Relaxed structures: NaCrO2

Shear strain was applied to NaCrO2 between [010] and [001]. The strain is the decrease of the right angle between them, in hundredths of a radian. Indices refer to the conventional cell of the ordered crystal (C2/m). Only the atoms relaxed in the strained cells.

NaCrO2 (C2/m), spin-polarized, relaxed in r2SCAN (VASP):
{"group": "C2/m", "cell": {"a": 5.119, "b": 2.988, "c": 5.567, "beta": 108.12}, "sites": [["Cr", "2a", 0, 0, 0], ["Na", "2d", 0, 0.5, 0.5], ["O", "4i", 0.2325, 0.5, 0.2003]]}

NaCrO2 (C2/m), +1.12% shear strain between [010] and [001], spin-polarized, relaxed in r2SCAN (VASP):
{"group": "P-1", "cell": {"a": 2.959, "b": 2.968, "c": 5.545, "alpha": 105.09, "beta": 90.07, "gamma": 119.45}, "sites": [["Cr", "1a", 0, 0, 0], ["Na", "1f", 0.5, 0, 0.5], ["O", "2i", 0.2699, 0.5345, 0.7997]]}

NaCrO2 (C2/m), +1.12% shear strain between [010] and [001], spin-polarized, relaxed in PBE (VASP):
{"group": "P-1", "cell": {"a": 2.974, "b": 2.983, "c": 5.627, "alpha": 104.87, "beta": 90.28, "gamma": 119.11}, "sites": [["Cr", "1a", 0, 0, 0], ["Na", "1f", 0.5, 0, 0.5], ["O", "2i", 0.2712, 0.5354, 0.802]]}

NaCrO2 (C2/m), +2.25% shear strain between [010] and [001], spin-polarized, relaxed in r2SCAN (VASP):
{"group": "P-1", "cell": {"a": 2.955, "b": 2.973, "c": 5.531, "alpha": 75.13, "beta": 89.74, "gamma": 60.55}, "sites": [["Cr", "1a", 0, 0, 0], ["Na", "1f", 0.5, 0, 0.5], ["O", "2i", 0.2724, 0.4632, 0.7997]]}

NaCrO2 (C2/m), +2.25% shear strain between [010] and [001], spin-polarized, relaxed in PBE (VASP):
{"group": "P-1", "cell": {"a": 2.969, "b": 2.988, "c": 5.612, "alpha": 75.36, "beta": 89.95, "gamma": 60.89}, "sites": [["Cr", "1a", 0, 0, 0], ["Na", "1f", 0.5, 0, 0.5], ["O", "2i", 0.2736, 0.4622, 0.802]]}

NaCrO2 (C2/m), +3.38% shear strain between [010] and [001], spin-polarized, relaxed in r2SCAN (VASP):
{"group": "P-1", "cell": {"a": 2.95, "b": 2.977, "c": 5.517, "alpha": 75.36, "beta": 89.41, "gamma": 60.55}, "sites": [["Cr", "1a", 0, 0, 0], ["Na", "1f", 0.5, 0, 0.5], ["O", "2i", 0.2748, 0.4609, 0.7998]]}

NaCrO2 (C2/m), +3.38% shear strain between [010] and [001], spin-polarized, relaxed in PBE (VASP):
{"group": "P-1", "cell": {"a": 2.965, "b": 2.992, "c": 5.598, "alpha": 75.59, "beta": 89.63, "gamma": 60.89}, "sites": [["Cr", "1a", 0, 0, 0], ["Na", "1f", 0.5, 0, 0.5], ["O", "2i", 0.2761, 0.4599, 0.802]]}
